Crystal record: Cd8GaSi (P1)

This crystal was modelled from In4Ga (P-1) by replacing 50% of the Ga by Si in an ordered pattern, then replacing In by Cd.

How was it computed?
PBEsol: plane-wave DFT (our DFT code), gave the structure
HSE06: hybrid DFT (our DFT code), relaxed for itself

Computing times, on virtual CPUs of a shared AMD EPYC server
Method | k-points | One run
PBEsol (our DFT code) | 6×6×4 | 2.3 min on 1 CPU
HSE06 (our DFT code) | 6×6×4 | 1.9 min on 8 CPUs
One run is the wall time to compute the 10-atom cell from scratch, at fixed geometry with those k-points, plus any analysis of its bands, orbitals and charges, which differs between methods.

The cell's proportions changed by 31% as it relaxed. HSE06 tends to make a metal's bands too wide and its moments too large, so a GGA is often nearer to measurement. The density of states is a broadened average over interpolated bands, and can be 20% or more from the value at the Fermi level itself.

What does the calculation predict?
Property | Method and value
Formation energy (eV/atom) | PBEsol gives 0.125, HSE06 gives 0.137
Volume per atom (Å³) | PBEsol gives 20.75, HSE06 gives 22.00
Density of states at E_F (states/eV per atom) | PBEsol gives 0.30, HSE06 gives 0.27

It has no band gap in PBEsol, and the states at the Fermi level are mainly Cd s and Cd p. It has none in HSE06 either. With 8×8×6 k-points in place of 6×6×4, PBEsol gives a density of states at E_F of 0.35 states/eV per atom. GAM in the program VASP has no result, as its relaxation didn't settle in 14 steps. r2SCAN in our DFT code has no result, as its relaxation didn't settle in 14 steps.

What is known of its stability?
In PBEsol it is unstable against its elements.

Where are the atoms?
The crystal is triclinic (P1). Its primitive cell in POSCAR format:
Cd8GaSi
1.0
6.0768 -0.0803 -0.6381
2.1348 4.5738 -0.4515
1.7027 0.4721 7.2148
Si Ga Cd
1 1 8
Direct
0.1544 0.7443 0.1974
0.8604 0.2673 0.7869
0.0368 0.2778 0.3901
0.9453 0.7781 0.5881
0.2648 0.2243 0.0101
0.7786 0.7411 0.9957
0.3493 0.731 0.8148
0.6537 0.2418 0.2025
0.4369 0.2418 0.6106
0.52 0.7525 0.4039